Relaxed structures: Ti4SiC2Sb

One point defect at a time was put into Ti4SiC2Sb: C vacancy; Sb vacancy; Ti-on-Sb antisite. The perfect cell has 32 atoms. Its lattice was held, and the atoms relaxed.

Ti4SiC2Sb (P-6m2), relaxed in r2SCAN+SOC:
{"group": "P-6m2", "cell": {"a": 3.142, "c": 12.988}, "sites": [["C", "2i", "2/3", "1/3", 0.2421], ["Sb", "1d", "1/3", "2/3", 0.5], ["Si", "1a", 0, 0, 0], ["Ti", "2g", 0, 0, 0.3283], ["Ti", "2h", "1/3", "2/3", 0.153]]}

A neutral C vacancy in Ti4SiC2Sb (P-6m2), 32-atom cell, relaxed in r2SCAN:
{"group": "P3m1", "cell": {"a": 6.283, "c": 12.992}, "sites": [["C", "1a", 0, 0, 0.7574], ["C", "3d", 0.0005, 0.5002, 0.7583], ["C", "3d", 0.0006, 0.5003, 0.2417], ["Sb", "1b", "1/3", "2/3", 0.4985], ["Sb", "3d", 0.3329, 0.1664, 0.4997], ["Si", "1c", "2/3", "1/3", 0.9988], ["Si", "3d", 0.1626, 0.3253, 0.0008], ["Ti", "1b", "1/3", "2/3", 0.1523], ["Ti", "1b", "1/3", "2/3", 0.8471], ["Ti", "1c", "2/3", "1/3", 0.327], ["Ti", "1c", "2/3", "1/3", 0.673], ["Ti", "3d", 0.167, 0.334, 0.6719], ["Ti", "3d", 0.1723, 0.3445, 0.3301], ["Ti", "3d", 0.3331, 0.1666, 0.847], ["Ti", "3d", 0.3451, 0.1726, 0.1519]]}

A neutral C vacancy in Ti4SiC2Sb (P-6m2), 32-atom cell, relaxed in PBEsol:
{"group": "P3m1", "cell": {"a": 6.215, "c": 12.963}, "sites": [["C", "1b", "1/3", "2/3", 0.7577], ["C", "3d", 0.3336, 0.1668, 0.7584], ["C", "3d", 0.3339, 0.1669, 0.2416], ["Sb", "1c", "2/3", "1/3", 0.4988], ["Sb", "3d", 0.1669, 0.3337, 0.4996], ["Si", "1a", 0, 0, 0.9987], ["Si", "3d", 0.0045, 0.5023, 0.0007], ["Ti", "1a", 0, 0, 0.3272], ["Ti", "1a", 0, 0, 0.6727], ["Ti", "1c", "2/3", "1/3", 0.1528], ["Ti", "1c", "2/3", "1/3", 0.8466], ["Ti", "3d", 0.1613, 0.3225, 0.152], ["Ti", "3d", 0.1668, 0.3335, 0.8469], ["Ti", "3d", 0.5002, 0.0004, 0.6717], ["Ti", "3d", 0.5055, 0.0109, 0.3302]]}

A neutral C vacancy in Ti4SiC2Sb (P-6m2), 32-atom cell, relaxed in r2SCAN+SOC:
{"group": "P3m1", "cell": {"a": 6.285, "c": 12.988}, "sites": [["C", "1a", 0, 0, 0.7573], ["C", "3d", 0.0005, 0.5003, 0.7583], ["C", "3d", 0.0006, 0.5003, 0.2417], ["Sb", "1b", "1/3", "2/3", 0.4986], ["Sb", "3d", 0.3329, 0.1664, 0.4997], ["Si", "1c", "2/3", "1/3", 0.9988], ["Si", "3d", 0.1626, 0.3251, 0.0008], ["Ti", "1b", "1/3", "2/3", 0.1523], ["Ti", "1b", "1/3", "2/3", 0.8471], ["Ti", "1c", "2/3", "1/3", 0.3271], ["Ti", "1c", "2/3", "1/3", 0.6729], ["Ti", "3d", 0.167, 0.334, 0.6718], ["Ti", "3d", 0.1723, 0.3446, 0.3301], ["Ti", "3d", 0.3331, 0.1666, 0.847], ["Ti", "3d", 0.3451, 0.1726, 0.1519]]}

A neutral Sb vacancy in Ti4SiC2Sb (P-6m2), 32-atom cell, relaxed in r2SCAN:
{"group": "P-6m2", "cell": {"a": 6.283, "c": 12.992}, "sites": [["C", "2i", "2/3", "1/3", 0.2465], ["C", "6n", 0.1668, 0.3336, 0.2421], ["Sb", "3k", 0.0003, 0.5001, 0.5], ["Si", "1c", "1/3", "2/3", 0], ["Si", "3j", 0.3349, 0.1674, 0], ["Ti", "2g", 0, 0, 0.1529], ["Ti", "2h", "1/3", "2/3", 0.3264], ["Ti", "6n", 0.0002, 0.5001, 0.1537], ["Ti", "6n", 0.3274, 0.1637, 0.3274]]}

A neutral Sb vacancy in Ti4SiC2Sb (P-6m2), 32-atom cell, relaxed in PBEsol:
{"group": "P-6m2", "cell": {"a": 6.215, "c": 12.963}, "sites": [["C", "2h", "1/3", "2/3", 0.246], ["C", "6n", 0.3332, 0.1666, 0.2424], ["Sb", "3k", 0.1667, 0.3334, 0.5], ["Si", "1a", 0, 0, 0], ["Si", "3j", 0.0001, 0.5, 0], ["Ti", "2g", 0, 0, 0.3272], ["Ti", "2i", "2/3", "1/3", 0.1536], ["Ti", "6n", 0.1666, 0.3333, 0.1541], ["Ti", "6n", 0.5023, 0.0046, 0.3279]]}

A neutral Sb vacancy in Ti4SiC2Sb (P-6m2), 32-atom cell, relaxed in r2SCAN+SOC:
{"group": "P-6m2", "cell": {"a": 6.285, "c": 12.988}, "sites": [["C", "2i", "2/3", "1/3", 0.2465], ["C", "6n", 0.1668, 0.3336, 0.2422], ["Sb", "3k", 0.0003, 0.5001, 0.5], ["Si", "1c", "1/3", "2/3", 0], ["Si", "3j", 0.3349, 0.1675, 0], ["Ti", "2g", 0, 0, 0.1529], ["Ti", "2h", "1/3", "2/3", 0.3265], ["Ti", "6n", 0.0002, 0.5001, 0.1538], ["Ti", "6n", 0.3275, 0.1637, 0.3275]]}

A neutral Ti-on-Sb antisite in Ti4SiC2Sb (P-6m2), 32-atom cell, relaxed in r2SCAN:
{"group": "P-6m2", "cell": {"a": 6.283, "c": 12.992}, "sites": [["C", "2h", "1/3", "2/3", 0.2398], ["C", "6n", 0.3307, 0.1654, 0.2391], ["Sb", "3k", 0.1674, 0.3348, 0.5], ["Si", "1a", 0, 0, 0], ["Si", "3j", 0.5021, 0.0042, 0], ["Ti", "1f", "2/3", "1/3", 0.5], ["Ti", "2g", 0, 0, 0.3252], ["Ti", "2i", "2/3", "1/3", 0.1509], ["Ti", "6n", 0.1666, 0.3331, 0.1508], ["Ti", "6n", 0.5026, 0.0052, 0.3246]]}

A neutral Ti-on-Sb antisite in Ti4SiC2Sb (P-6m2), 32-atom cell, relaxed in PBEsol:
{"group": "P-6m2", "cell": {"a": 6.215, "c": 12.963}, "sites": [["C", "2i", "2/3", "1/3", 0.24], ["C", "6n", 0.1677, 0.3354, 0.2394], ["Sb", "3k", 0.5005, 0.001, 0.5], ["Si", "1c", "1/3", "2/3", 0], ["Si", "3j", 0.33, 0.165, 0], ["Ti", "1b", 0, 0, 0.5], ["Ti", "2g", 0, 0, 0.1514], ["Ti", "2h", "1/3", "2/3", 0.3256], ["Ti", "6n", 0.0003, 0.5001, 0.1514], ["Ti", "6n", 0.3292, 0.1646, 0.3252]]}

A neutral Ti-on-Sb antisite in Ti4SiC2Sb (P-6m2), 32-atom cell, relaxed in r2SCAN+SOC:
{"group": "P-6m2", "cell": {"a": 6.285, "c": 12.988}, "sites": [["C", "2i", "2/3", "1/3", 0.2398], ["C", "6n", 0.168, 0.336, 0.2391], ["Sb", "3k", 0.5007, 0.0015, 0.5], ["Si", "1c", "1/3", "2/3", 0], ["Si", "3j", 0.3292, 0.1646, 0], ["Ti", "1b", 0, 0, 0.5], ["Ti", "2g", 0, 0, 0.151], ["Ti", "2h", "1/3", "2/3", 0.3253], ["Ti", "6n", 0.0002, 0.5001, 0.1508], ["Ti", "6n", 0.3282, 0.1641, 0.3246]]}
